Relaxed structures: CrNbS2O10

A uniaxial stress strained CrNbS2O10 along [100]. Positive strain is tensile. The atoms and the rest of the lattice relaxed, so that the only stress is the imposed one.

CrNbS2O10 (P4), +1% uniaxial strain along [100], spin-polarized, relaxed in PBEsol (VASP):
{"group": "P2", "cell": {"a": 6.442, "b": 3.82, "c": 6.503, "beta": 90.0}, "sites": [["Cr", "1a", 0, 0.6819, 0], ["Nb", "1d", 0.5, 0.2861, 0.5], ["O", "1a", 0, 0.2168, 0], ["O", "1d", 0.5, 0.7838, 0.5], ["O", "2e", 0.0057, 0.7252, 0.3132], ["O", "2e", 0.1865, 0.2783, 0.5056], ["O", "2e", 0.3125, 0.7239, 0.9943], ["O", "2e", 0.4945, 0.2774, 0.1862], ["S", "1b", 0, 0.5131, 0.5], ["S", "1c", 0.5, 0.5086, 0]]}

CrNbS2O10 (P4), +2% uniaxial strain along [100], spin-polarized, relaxed in PBEsol (VASP):
{"group": "P2", "cell": {"a": 6.436, "b": 3.815, "c": 6.567, "beta": 90.0}, "sites": [["Cr", "1a", 0, 0.6813, 0], ["Nb", "1d", 0.5, 0.2875, 0.5], ["O", "1a", 0, 0.2154, 0], ["O", "1d", 0.5, 0.7848, 0.5], ["O", "2e", 0.0016, 0.7252, 0.314], ["O", "2e", 0.1868, 0.2795, 0.5016], ["O", "2e", 0.3123, 0.7225, 0.9984], ["O", "2e", 0.4985, 0.2775, 0.1863], ["S", "1b", 0, 0.5155, 0.5], ["S", "1c", 0.5, 0.506, 0]]}

CrNbS2O10 (P4), +3% uniaxial strain along [100], spin-polarized, relaxed in PBEsol (VASP):
{"group": "P2", "cell": {"a": 6.429, "b": 3.807, "c": 6.632, "beta": 90.0}, "sites": [["Cr", "1a", 0, 0.3192, 0], ["Nb", "1d", 0.5, 0.7116, 0.5], ["O", "1a", 0, 0.7863, 0], ["O", "1d", 0.5, 0.2138, 0.5], ["O", "2e", 0.0006, 0.2746, 0.6851], ["O", "2e", 0.1872, 0.7192, 0.4994], ["O", "2e", 0.3122, 0.279, 0.0006], ["O", "2e", 0.4994, 0.7225, 0.8139], ["S", "1b", 0, 0.4819, 0.5], ["S", "1c", 0.5, 0.4966, 0]]}

CrNbS2O10 (P4), +3% uniaxial strain along [100], other dimensions held, spin-polarized, relaxed in PBEsol (VASP):
{"group": "P2", "cell": {"a": 6.439, "b": 3.824, "c": 6.632, "beta": 90.0}, "sites": [["Cr", "1a", 0, 0.3212, 0], ["Nb", "1d", 0.5, 0.7105, 0.5], ["O", "1a", 0, 0.785, 0], ["O", "1d", 0.5, 0.2134, 0.5], ["O", "2e", 0.001, 0.2757, 0.315], ["O", "2e", 0.1872, 0.7186, 0.5009], ["O", "2e", 0.3123, 0.2798, 0.9991], ["O", "2e", 0.4991, 0.7215, 0.1861], ["S", "1b", 0, 0.4825, 0.5], ["S", "1c", 0.5, 0.4962, 0]]}
